Relaxed structures: Zr2Cu2GeSiSb2

One point defect at a time was put into Zr2Cu2GeSiSb2: Cu-on-Si antisite; Zr-on-Ge antisite. The perfect cell has 32 atoms. Its lattice was held, and the atoms relaxed.

A neutral Cu-on-Si antisite in Zr2Cu2GeSiSb2 (P-4m2), 32-atom cell, relaxed in r2SCAN:
{"group": "I-4m2", "cell": {"a": 7.669, "c": 20.181}, "sites": [["Cu", "2a", 0, 0, 0], ["Cu", "2c", 0, 0.5, 0.25], ["Cu", "2d", 0, 0.5, 0.75], ["Cu", "4e", 0, 0, 0.2478], ["Cu", "8h", 0.246, 0.254, 0.25], ["Ge", "8g", 0.2473, 0.2473, 0], ["Sb", "8i", 0, 0.2473, 0.1569], ["Sb", "8i", 0, 0.2479, 0.6615], ["Si", "2b", 0, 0, 0.5], ["Si", "4f", 0, 0.5, 0.0004], ["Zr", "8i", 0, 0.249, 0.3943], ["Zr", "8i", 0, 0.2592, 0.8944]]}

A neutral Cu-on-Si antisite in Zr2Cu2GeSiSb2 (P-4m2), 32-atom cell, relaxed in PBEsol:
{"group": "I-4m2", "cell": {"a": 7.661, "c": 19.543}, "sites": [["Cu", "2a", 0, 0, 0], ["Cu", "2b", 0, 0, 0.5], ["Cu", "2d", 0, 0.5, 0.75], ["Cu", "4f", 0, 0.5, 0.5022], ["Cu", "8g", 0.2457, 0.2457, 0], ["Ge", "8h", 0.2461, 0.2539, 0.75], ["Sb", "8i", 0, 0.2522, 0.41], ["Sb", "8i", 0, 0.2528, 0.905], ["Si", "2c", 0, 0.5, 0.25], ["Si", "4e", 0, 0, 0.2497], ["Zr", "8i", 0, 0.2419, 0.6418], ["Zr", "8i", 0, 0.2509, 0.1418]]}

A neutral Zr-on-Ge antisite in Zr2Cu2GeSiSb2 (P-4m2), 32-atom cell, relaxed in r2SCAN:
{"group": "I-4m2", "cell": {"a": 7.669, "c": 20.181}, "sites": [["Cu", "2a", 0, 0, 0], ["Cu", "2b", 0, 0, 0.5], ["Cu", "4f", 0, 0.5, 0.0034], ["Cu", "8g", 0.2453, 0.2453, 0], ["Ge", "2d", 0, 0.5, 0.75], ["Ge", "4e", 0, 0, 0.2499], ["Sb", "8i", 0, 0.2518, 0.0928], ["Sb", "8i", 0, 0.2554, 0.5874], ["Si", "8h", 0.2456, 0.2544, 0.75], ["Zr", "2c", 0, 0.5, 0.25], ["Zr", "8i", 0, 0.239, 0.3586], ["Zr", "8i", 0, 0.2515, 0.8555]]}

A neutral Zr-on-Ge antisite in Zr2Cu2GeSiSb2 (P-4m2), 32-atom cell, relaxed in PBEsol:
{"group": "I-4m2", "cell": {"a": 7.661, "c": 19.543}, "sites": [["Cu", "2a", 0, 0, 0], ["Cu", "2b", 0, 0, 0.5], ["Cu", "4f", 0, 0.5, 0.0035], ["Cu", "8g", 0.244, 0.244, 0], ["Ge", "2d", 0, 0.5, 0.75], ["Ge", "4e", 0, 0, 0.2495], ["Sb", "8i", 0, 0.2527, 0.0954], ["Sb", "8i", 0, 0.255, 0.5885], ["Si", "8h", 0.246, 0.254, 0.75], ["Zr", "2c", 0, 0.5, 0.25], ["Zr", "8i", 0, 0.2386, 0.3604], ["Zr", "8i", 0, 0.2524, 0.8584]]}
